Crystal record: W2Mo2Ru3Pt (Cmm2)

W2Mo2Ru3Pt was built from W2Mo2Ir3Pt (Cmm2; itself made from MoIr by substitution) by replacing Ir by Ru.

Method
Our DFT code relaxed the cell in PBEsol, with our DFT code's soft PAW datasets, plane waves to 420 eV, Gaussian smearing of 0.1 eV.

Computing times, on virtual CPUs of a shared AMD EPYC server
Method | k-points | One run
PBEsol (our DFT code) | 8×8×8 | 81 s on 1 CPU
r2SCAN (our DFT code) | 8×8×8 | 2.4 min on 1 CPU
OFR2 (VASP) | 8×8×8 | not given
HSE06 (our DFT code) | 7×7×7 | 61 s on 6 CPUs
HISS+SOC (our DFT code) | 7×7×7 | 5.8 min on 16 CPUs
One run is the wall time to compute the 8-atom cell from scratch, at fixed geometry with those k-points, plus any analysis of its bands, orbitals and charges, which differs between methods.

PBEsol: This metal's phonons change too much with the k-mesh or smearing to give. The resistivity is only the part that phonons cause in a perfect, ordered crystal, by the Boltzmann equation with harmonic phonons and no thermal expansion. In tests, half of 74 compounds measured 1.1 to 2 times r2SCAN's value, or 1.2 to 2.1 times PBEsol's, in part from their defects. A quarter measured more, carbides often several times as much, and a few about a third less than was computed. Spin-orbit coupling is left out, and can matter with Pt or W: in tests with Ta, W, Re, Ir and Pt, leaving it out put the resistivity 4 to 36% low. With a mean free path under about 3 nm a real metal's resistivity begins to saturate. That is left out, and may be why PBEsol puts titanium's and vanadium's about 25% high. The mean over directions is the inverse of the mean conductivity, and is near a polycrystal's value.

Structure
The crystal is orthorhombic (Cmm2). Its primitive cell in POSCAR format:
W2Mo2Ru3Pt
1.0
2.7706 -4.4231 0
2.7706 4.4231 0
0 0 4.7502
Mo W Ru Pt
2 2 3 1
Direct
0.7428 0.7428 0.1774
0.2572 0.2572 0.1774
0.5 0 0.8257
0 0.5 0.8257
0.751 0.249 0.3181
0.5 0.5 0.6841
0.249 0.751 0.3181
0 0 0.6737

Properties
Formation energy (eV/atom): PBEsol gives −0.068
Volume per atom (Å³): PBEsol gives 14.55
Resistivity from phonons at 300 K (mean over directions), in μΩ cm: PBEsol gives 33.9
Bulk modulus (GPa): PBEsol gives 316

It has no band gap in PBEsol, and the states at the Fermi level are mainly Ru d and Mo d. It has none in HSE06 or HISS+SOC either.

Stability
At 0 K, PBEsol finds no imaginary vibration in a supercell of 96 atoms, though the machine-learned potential PET-OMat-S finds it unstable, with imaginary vibration at the zone centre (down to 26i cm⁻¹).